Relaxed structures: CrIrCo2

In CrIrCo2, one Co atom in 16 was replaced by Mn or Cu. All runs used one cell of 32 atoms, in which the atoms and the lattice relaxed.

CrIrCo2 (Cmcm), spin-polarized, relaxed in r2SCAN (doubtful):
{"group": "Cmcm", "cell": {"a": 5.168, "b": 9.026, "c": 4.17}, "sites": [["Co", "8g", 0.2484, 0.0781, 0.25], ["Cr", "4c", 0, 0.168, 0.75], ["Ir", "4c", 0, 0.3349, 0.25]]}

Mn substituting for Co in CrIrCo2 (Cmcm), 1 in 16, spin-polarized, relaxed in PBEsol:
32
Lattice="-5.084 -0.0063 -4.0195 5.084 0.0063 -4.0195 -0.0108 -8.7866 -4.0195" pbc="T T T"
Cr -0.002 -7.381 -9.044
Ir -2.547 -7.329 -9.044
Ir 2.536 -7.325 -9.044
Co -1.318 -5.085 -9.044
Co 1.304 -5.086 -9.044
Ir -0.006 -2.932 -9.044
Co -3.865 -8.092 -7.037
Co -1.234 -8.095 -7.034
Co 1.219 -8.086 -7.031
Co 3.85 -8.088 -7.035
Ir -0.007 -5.853 -7.031
Cr -2.55 -5.82 -7.035
Cr 2.534 -5.814 -7.033
Co -1.321 -3.702 -7.034
Co 1.305 -3.697 -7.034
Cr 0.004 -1.417 -7.013
Cr -0.011 -7.373 -5.024
Co -1.321 -5.088 -5.024
Co 1.305 -5.081 -5.024
Cr -2.552 -2.981 -5.024
Cr 2.532 -2.963 -5.024
Ir -0.012 -2.938 -5.024
Co -3.846 -0.698 -5.024
Co -1.233 -0.69 -5.024
Mn 1.232 -0.7 -5.024
Co 3.846 -0.689 -5.024
Ir -0.007 -5.853 -3.017
Co -1.321 -3.702 -3.014
Co 1.305 -3.697 -3.014
Ir -2.541 -1.461 -3.013
Ir 2.543 -1.454 -3.016
Cr 0.004 -1.417 -3.035

Mn substituting for Co in CrIrCo2 (Cmcm), 1 in 16, spin-polarized, relaxed in r2SCAN (doubtful):
32
Lattice="-5.1827 -0.0049 -4.178 5.1827 0.0049 -4.178 -0.0082 -9.0617 -4.178" pbc="T T T"
Ir -2.586 -7.56 -9.401
Cr -0.013 -7.52 -9.401
Ir 2.602 -7.545 -9.401
Co -1.309 -5.241 -9.401
Co 1.293 -5.239 -9.401
Ir -0.007 -3.046 -9.401
Co -1.295 -8.364 -7.314
Co 3.888 -8.359 -7.309
Co -3.889 -8.338 -7.338
Co 1.294 -8.334 -7.285
Cr -2.597 -6.051 -7.313
Ir -0.006 -6.023 -7.31
Cr 2.586 -6.047 -7.31
Co -1.311 -3.827 -7.315
Co 1.295 -3.821 -7.307
Cr -0.003 -1.533 -7.323
Cr -0.008 -7.535 -5.223
Co -1.314 -5.24 -5.223
Co 1.298 -5.235 -5.223
Ir -0.022 -3.055 -5.223
Cr -2.606 -3.023 -5.223
Cr 2.587 -3.018 -5.223
Co -3.892 -0.714 -5.223
Co -1.313 -0.706 -5.223
Mn 1.287 -0.702 -5.223
Co 3.909 -0.694 -5.223
Ir -2.579 -1.51 -3.153
Ir -0.006 -6.023 -3.135
Co -1.311 -3.827 -3.13
Co 1.295 -3.821 -3.138
Cr -0.003 -1.533 -3.122
Ir 2.604 -1.505 -3.114

Cu substituting for Co in CrIrCo2 (Cmcm), 1 in 16, spin-polarized, relaxed in PBEsol:
32
Lattice="-5.101 0.0058 -4.0279 5.101 -0.0058 -4.0279 0.01 -8.7898 -4.0279" pbc="T T T"
Ir -2.533 -7.326 -9.063
Cr -0.003 -7.335 -9.063
Ir 2.565 -7.316 -9.063
Co -1.308 -5.092 -9.063
Co 1.324 -5.088 -9.063
Ir 0.002 -2.941 -9.063
Co -3.874 -8.087 -7.074
Co 3.878 -8.103 -7.053
Cr -2.547 -5.815 -7.051
Co -1.319 -3.701 -7.051
Cr -0.004 -1.432 -7.081
Co -1.223 -8.097 -7.045
Co 1.227 -8.093 -7.024
Ir 0.005 -5.85 -7.047
Cr 2.554 -5.821 -7.047
Co 1.323 -3.704 -7.049
Cr 0.013 -7.362 -5.035
Co -1.316 -5.088 -5.035
Co 1.329 -5.09 -5.035
Cr -2.541 -2.969 -5.035
Cr 2.558 -2.982 -5.035
Ir 0 -2.95 -5.035
Co -3.871 -0.689 -5.035
Co -1.231 -0.678 -5.035
Cu 1.253 -0.707 -5.035
Co 3.889 -0.697 -5.035
Ir 0.005 -5.85 -3.022
Co -1.319 -3.701 -3.019
Co 1.323 -3.704 -3.021
Ir -2.55 -1.466 -3.047
Ir 2.551 -1.472 -2.995
Cr -0.004 -1.432 -2.989

Cu substituting for Co in CrIrCo2 (Cmcm), 1 in 16, spin-polarized, relaxed in r2SCAN (doubtful):
32
Lattice="-5.1713 -0.0053 -4.178 5.1713 0.0053 -4.178 -0.0092 -9.0274 -4.178" pbc="T T T"
Ir -2.592 -7.534 -9.4
Cr -0.013 -7.493 -9.4
Ir 2.589 -7.522 -9.4
Co -1.307 -5.221 -9.4
Co 1.296 -5.213 -9.4
Ir -0.011 -3.029 -9.4
Co -3.877 -8.315 -7.337
Co -1.289 -8.329 -7.315
Co 1.295 -8.31 -7.286
Co 3.883 -8.323 -7.308
Cr -2.589 -6.031 -7.312
Ir -0.004 -6.002 -7.309
Cr 2.582 -6.025 -7.311
Co -1.308 -3.813 -7.309
Co 1.295 -3.808 -7.311
Cr 0.007 -1.522 -7.336
Cr -0.006 -7.512 -5.222
Co -1.315 -5.221 -5.222
Co 1.294 -5.22 -5.222
Cr -2.598 -2.997 -5.222
Ir -0.016 -3.03 -5.222
Cr 2.583 -3.005 -5.222
Co -3.895 -0.707 -5.222
Co -1.314 -0.716 -5.222
Cu 1.273 -0.711 -5.222
Co 3.896 -0.7 -5.222
Ir -2.583 -1.495 -3.154
Ir -0.004 -6.002 -3.135
Co -1.308 -3.813 -3.136
Co 1.295 -3.808 -3.134
Cr 0.007 -1.522 -3.109
Ir 2.588 -1.489 -3.113
